Relaxed structures: Fe2TeO6

Films of Fe2TeO6 with (001) faces were cut to different thicknesses. Each has the bulk's composition, and bare surfaces. The in-plane lattice was held at the bulk's, and all atoms relaxed.

The (001) surface of Fe2TeO6 (P42/mnm), 4.5 Å film, spin-polarized, not the ground state, relaxed in PBE:
9
Lattice="4.6755 0 0 0 4.6755 0 0 0 16.1245" pbc="T T F"
O 3.353 1.322 6.631
O 1.322 3.353 6.631
Fe 0 0 6.777
O 0.98 0.98 8.062
Te 2.338 2.338 8.062
O 3.695 3.695 8.062
Fe 0 0 9.347
O 3.353 1.322 9.494
O 1.322 3.353 9.494

The (001) surface of Fe2TeO6 (P42/mnm), 9.0 Å film, spin-polarized, not the ground state, relaxed in PBE:
18
Lattice="4.6755 0 0 0 4.6755 0 0 0 20.6051" pbc="T T F"
O 3.322 1.353 6.608
O 1.353 3.322 6.608
Fe 0 0 6.855
Te 2.338 2.338 7.938
O 0.947 0.947 8.196
O 3.729 3.729 8.196
O 3.205 1.471 9.587
O 1.471 3.205 9.587
Fe 0 0 9.65
O 0.867 0.867 11.019
Fe 2.338 2.338 10.955
O 3.809 3.809 11.019
O 3.284 1.391 12.41
O 1.391 3.284 12.41
Te 0 0 12.667
Fe 2.338 2.338 13.75
O 0.984 0.984 13.997
O 3.691 3.691 13.997

The (001) surface of Fe2TeO6 (P42/mnm), 13.4 Å film, spin-polarized, not the ground state, relaxed in PBE:
27
Lattice="4.6755 0 0 0 4.6755 0 0 0 25.0858" pbc="T T F"
O 3.323 1.352 6.626
O 1.352 3.323 6.626
Fe 0 0 6.836
Te 2.338 2.338 7.962
O 0.947 0.947 8.187
O 3.729 3.729 8.187
Fe 0 0 9.592
O 3.204 1.472 9.635
O 1.472 3.204 9.635
O 0.887 0.887 11.013
Fe 2.338 2.338 11.006
O 3.789 3.789 11.013
Te 0 0 12.543
O 3.221 1.454 12.543
O 1.454 3.221 12.543
O 0.887 0.887 14.073
Fe 2.338 2.338 14.08
O 3.789 3.789 14.073
Fe 0 0 15.494
O 3.204 1.472 15.451
O 1.472 3.204 15.451
O 0.947 0.947 16.899
O 3.729 3.729 16.899
Te 2.338 2.338 17.124
Fe 0 0 18.249
O 3.323 1.352 18.459
O 1.352 3.323 18.459

The (001) surface of Fe2TeO6 (P42/mnm), 17.9 Å film, spin-polarized, not the ground state, relaxed in PBE:
36
Lattice="4.6755 0 0 0 4.6755 0 0 0 29.5665" pbc="T T F"
O 3.322 1.353 6.573
O 1.353 3.322 6.573
Fe 0 0 6.791
Te 2.338 2.338 7.909
O 0.946 0.946 8.139
O 3.73 3.73 8.139
Fe 0 0 9.558
O 3.204 1.472 9.562
O 1.472 3.204 9.562
Fe 2.338 2.338 10.947
O 0.877 0.877 10.955
O 3.799 3.799 10.955
O 3.258 1.417 12.437
O 1.417 3.258 12.437
Te 0 0 12.518
Fe 2.338 2.338 13.944
O 0.902 0.902 13.974
O 3.773 3.773 13.974
Fe 0 0 15.622
O 3.24 1.436 15.592
O 1.436 3.24 15.592
Te 2.338 2.338 17.049
O 0.921 0.921 17.13
O 3.755 3.755 17.13
Fe 0 0 18.619
O 3.215 1.461 18.611
O 1.461 3.215 18.611
O 0.866 0.866 20.004
Fe 2.338 2.338 20.008
O 3.809 3.809 20.004
O 3.283 1.392 21.427
O 1.392 3.283 21.427
Te 0 0 21.658
Fe 2.338 2.338 22.776
O 0.985 0.985 22.993
O 3.691 3.691 22.993
